Relaxed structures: Pt7Au

In Pt7Au, one Pt atom in 28 (next to 12 Pt) was replaced by Ni, Ag or Pb. All runs used one cell of 32 atoms, in which the atoms and the lattice relaxed.

Ni substituting for Pt (next to 12 Pt) in Pt7Au (Fm-3m), 1 in 28, spin-polarized, relaxed in PBEsol:
{"group": "Pm-3m", "cell": {"a": 7.853}, "sites": [["Au", "1b", 0.5, 0.5, 0.5], ["Au", "3d", 0, 0, 0.5], ["Ni", "1a", 0, 0, 0], ["Pt", "3c", 0, 0.5, 0.5], ["Pt", "12i", 0, 0.2465, 0.2465], ["Pt", "12j", 0.2491, 0.2491, 0.5]]}

Ag substituting for Pt (next to 12 Pt) in Pt7Au (Fm-3m), 1 in 28, relaxed in PBEsol:
{"group": "Pm-3m", "cell": {"a": 7.88}, "sites": [["Ag", "1a", 0, 0, 0], ["Au", "1b", 0.5, 0.5, 0.5], ["Au", "3d", 0, 0, 0.5], ["Pt", "3c", 0, 0.5, 0.5], ["Pt", "12i", 0, 0.2508, 0.2508], ["Pt", "12j", 0.2497, 0.2497, 0.5]]}

Pb substituting for Pt (next to 12 Pt) in Pt7Au (Fm-3m), 1 in 28, relaxed in PBEsol:
{"group": "Pm-3m", "cell": {"a": 7.911}, "sites": [["Au", "1b", 0.5, 0.5, 0.5], ["Au", "3d", 0, 0, 0.5], ["Pb", "1a", 0, 0, 0], ["Pt", "3c", 0, 0.5, 0.5], ["Pt", "12i", 0, 0.2535, 0.2535], ["Pt", "12j", 0.2506, 0.2506, 0.5]]}
